Relaxed structures: In2AlP2As

In In2AlP2As, one Al atom in 4 was replaced by Mg or Ge. All runs used one cell of 24 atoms, in which the atoms and the lattice relaxed.

Mg substituting for Al in In2AlP2As (P3m1), 1 in 4, relaxed in PBE (GPAW):
{"group": "P3m1", "cell": {"a": 8.3, "c": 10.293}, "sites": [["Al", "3d", 0.0057, 0.5029, 0.6647], ["As", "1b", "1/3", "2/3", 0.2375], ["As", "3d", 0.3349, 0.1675, 0.2483], ["In", "1b", "1/3", "2/3", 0.9791], ["In", "1c", "2/3", "1/3", 0.3564], ["In", "3d", 0.1692, 0.3384, 0.3523], ["In", "3d", 0.3318, 0.1659, 0.9886], ["Mg", "1a", 0, 0, 0.6631], ["P", "1a", 0, 0, 0.908], ["P", "1c", "2/3", "1/3", 0.6044], ["P", "3d", 0.1728, 0.3455, 0.5985], ["P", "3d", 0.5012, 0.0024, 0.8981]]}

Ge substituting for Al in In2AlP2As (P3m1), 1 in 4, spin-polarized, relaxed in PBE (GPAW):
{"group": "P3m1", "cell": {"a": 8.357, "c": 10.156}, "sites": [["Al", "3d", 0.0001, 0.5001, 0.6681], ["As", "1b", "1/3", "2/3", 0.2474], ["As", "3d", 0.3325, 0.1663, 0.2485], ["Ge", "1a", 0, 0, 0.6608], ["In", "1b", "1/3", "2/3", 0.9869], ["In", "1c", "2/3", "1/3", 0.3465], ["In", "3d", 0.1672, 0.3344, 0.3467], ["In", "3d", 0.334, 0.167, 0.9868], ["P", "1a", 0, 0, 0.8991], ["P", "1c", "2/3", "1/3", 0.6013], ["P", "3d", 0.0001, 0.5, 0.9015], ["P", "3d", 0.172, 0.344, 0.601]]}
